Computed properties of Ca2Hf2ZrO8 (C2/m)

This crystal was built from Ba2Hf3O8 (C2/m) by replacing 33.3% of the Hf by Zr in an ordered pattern, then replacing Ba by Ca.

VASP relaxed the cell in r2SCAN, with PBE PAW potentials (O, Ca_sv, Zr_sv, Hf_pv), a 520 eV cutoff, Gaussian smearing of 0.02 eV. That geometry also served for G0W0@r2SCAN (VASP). A copy was also relaxed with PBEsol (VASP).

Computing times, on virtual CPUs of a shared AMD EPYC server
Method | k-points | One run
r2SCAN (VASP) | 5×5×5 | 3.8 min on 4 CPUs
PBEsol (VASP) | 5×5×5 | 2.9 min on 2 CPUs
TASK (VASP) | 5×5×5 | 9.9 min on 1 CPU
HSE06 (VASP) | 3×3×3 | 15 min on 16 CPUs
G0W0@r2SCAN (VASP) | 2×2×2 | 6 min on 16 CPUs
evGW0@PBEsol (VASP) | 2×2×2 | 15 min on 16 CPUs
One run is the wall time to compute the 13-atom cell from scratch, at fixed geometry with those k-points, plus any analysis of its bands, orbitals and charges, which differs between methods.

The G0W0@r2SCAN gap is rough, as its basis and k-mesh aren't fully converged.

The crystal is monoclinic (C2/m). Its primitive cell in POSCAR format:
Ca2Hf2ZrO8
1.0
5.6572 -3.2153 -0.131
5.6572 3.2153 -0.131
-1.829 0 5.0963
O Ca Zr Hf
8 2 1 2
Direct
0.1008 0.1008 0.4148
0.8992 0.8992 0.5852
0.3971 0.3971 0.5663
0.6029 0.6029 0.4337
0.8892 0.3304 0.8934
0.1108 0.6696 0.1066
0.6696 0.1108 0.1066
0.3304 0.8892 0.8934
0.2796 0.2796 0.8463
0.7204 0.7204 0.1537
0 0 0
0.7363 0.2637 0.5
0.2637 0.7363 0.5

At 0 K, the machine-learned potential MACE-MPA-0 finds no imaginary vibration in a supercell of 26 atoms.

Band gap (eV): r2SCAN gives 4.50, G0W0@r2SCAN gives 6.14, PBEsol gives 3.90
Formation energy (eV/atom): r2SCAN gives −3.690, PBEsol gives −3.467
Volume per atom (Å³): r2SCAN gives 14.14, PBEsol gives 13.94
Harmonic-mean electron mass (m_e): r2SCAN gives 1.024, PBEsol gives 0.969

In r2SCAN the gap is indirect; the valence edge is mainly O p; the conduction edge is mainly Zr d and Hf d. The self-consistent evGW0@PBEsol in the program VASP gives a band gap of 6.38 eV.